Relaxed structures: BaZn2Si2O7

In BaZn2Si2O7, a fraction x of the Si atoms was replaced by Ge. Every composition used one cell of 24 atoms with 4 of these sites, and the atoms and the lattice relaxed.

Ba2Zn4Si3GeO14 (Pm), relaxed in PBEsol (Quantum ESPRESSO):
{"group": "Pm", "cell": {"a": 7.606, "b": 6.605, "c": 7.657, "beta": 117.03}, "sites": [["Ba", "1a", 0.2841, 0, 0.2757], ["Ba", "1b", 0.73, 0.5, 0.7332], ["Ge", "1b", 0.1722, 0.5, 0.4133], ["O", "1a", 0.3405, 0, 0.7296], ["O", "1a", 0.6196, 0, 0.6213], ["O", "1a", 0.7211, 0, 0.3421], ["O", "1b", 0.2792, 0.5, 0.6732], ["O", "1b", 0.3973, 0.5, 0.3855], ["O", "1b", 0.6607, 0.5, 0.2622], ["O", "2c", 0.0531, 0.2743, 0.3137], ["O", "2c", 0.321, 0.2925, 0.0598], ["O", "2c", 0.6762, 0.2076, 0.94], ["O", "2c", 0.9408, 0.2079, 0.6767], ["Si", "1a", 0.5838, 0, 0.8229], ["Si", "1a", 0.8228, 0, 0.5852], ["Si", "1b", 0.4182, 0.5, 0.1757], ["Zn", "2c", 0.2238, 0.2479, 0.7805], ["Zn", "2c", 0.7704, 0.2445, 0.2194]]}

BaZn2SiGeO7 (P21/m), relaxed in PBEsol (Quantum ESPRESSO):
{"group": "P2_1/m", "cell": {"a": 7.616, "b": 6.627, "c": 7.739, "beta": 116.65}, "sites": [["Ba", "2e", 0.2817, 0.75, 0.2703], ["Ge", "2e", 0.1728, 0.25, 0.4147], ["O", "2e", 0.2861, 0.25, 0.6723], ["O", "2e", 0.3403, 0.75, 0.7424], ["O", "2e", 0.3957, 0.25, 0.3825], ["O", "4f", 0.0539, 0.0247, 0.3176], ["O", "4f", 0.3224, 0.0436, 0.0612], ["Si", "2e", 0.4187, 0.25, 0.176], ["Zn", "4f", 0.2296, 0.0035, 0.786]]}

Ba2Zn4SiGe3O14 (Pm), relaxed in PBEsol (Quantum ESPRESSO):
{"group": "Pm", "cell": {"a": 7.694, "b": 6.642, "c": 7.773, "beta": 116.51}, "sites": [["Ba", "1a", 0.7238, 0, 0.7334], ["Ba", "1b", 0.2837, 0.5, 0.2815], ["Ge", "1a", 0.1724, 0, 0.4185], ["Ge", "1a", 0.417, 0, 0.1722], ["Ge", "1b", 0.8264, 0.5, 0.5839], ["O", "1a", 0.2777, 0, 0.6743], ["O", "1a", 0.3986, 0, 0.3969], ["O", "1a", 0.6732, 0, 0.2626], ["O", "1b", 0.3414, 0.5, 0.7352], ["O", "1b", 0.608, 0.5, 0.6194], ["O", "1b", 0.7171, 0.5, 0.3278], ["O", "2c", 0.0552, 0.2243, 0.3178], ["O", "2c", 0.3145, 0.2235, 0.0555], ["O", "2c", 0.6753, 0.2941, 0.9384], ["O", "2c", 0.9447, 0.2754, 0.6796], ["Si", "1b", 0.5812, 0.5, 0.8231], ["Zn", "2c", 0.225, 0.2518, 0.7806], ["Zn", "2c", 0.7751, 0.2557, 0.2137]]}

BaZn2Ge2O7 (Cmcm), relaxed in PBEsol (Quantum ESPRESSO):
{"group": "Cmcm", "cell": {"a": 13.228, "b": 8.226, "c": 6.656}, "sites": [["Ba", "4c", 0, 0.2785, 0.25], ["Ge", "8g", 0.1229, 0.2958, 0.75], ["O", "4c", 0, 0.3949, 0.75], ["O", "8g", 0.2003, 0.4727, 0.75], ["O", "16h", 0.1314, 0.1875, 0.5267], ["Zn", "8e", 0.2197, 0, 0]]}
